Relaxed structures: SnSi3

Shear strain was applied to SnSi3 between [001] and [100]. The strain is the decrease of the right angle between them, in hundredths of a radian. Indices refer to the conventional cell of the ordered crystal (P-4m2). On the cubic axes of the simpler crystal in which Si and Sn aren't told apart, [001] is of the type <100> and [100] is of the type <110>. Only the atoms relaxed in the strained cells.

SnSi3 (P-4m2), +1.2% shear strain between [001] and [100], relaxed in PBEsol (ABINIT):
{"group": "Pm", "cell": {"a": 4.025, "b": 4.025, "c": 5.732, "beta": 90.69}, "sites": [["Si", "1a", 0.5008, 0, 0.725], ["Si", "1b", 0.4985, 0.5, 0.5], ["Si", "1b", 0.9963, 0.5, 0.2749], ["Sn", "1a", 0.0044, 0, 0]]}

SnSi3 (P-4m2), +2.4% shear strain between [001] and [100], relaxed in PBEsol (ABINIT):
{"group": "Pm", "cell": {"a": 4.026, "b": 4.025, "c": 5.732, "beta": 91.38}, "sites": [["Si", "1a", 0.5006, 0, 0.725], ["Si", "1b", 0.4983, 0.5, 0.5], ["Si", "1b", 0.9942, 0.5, 0.2748], ["Sn", "1a", 0.0069, 0, 0.0002]]}

SnSi3 (P-4m2), +3.6% shear strain between [001] and [100], relaxed in PBEsol (ABINIT):
{"group": "Pm", "cell": {"a": 4.026, "b": 4.025, "c": 5.733, "beta": 92.06}, "sites": [["Si", "1a", 0.5, 0, 0.725], ["Si", "1b", 0.4986, 0.5, 0.5], ["Si", "1b", 0.9925, 0.5, 0.2747], ["Sn", "1a", 0.009, 0, 0.0003]]}
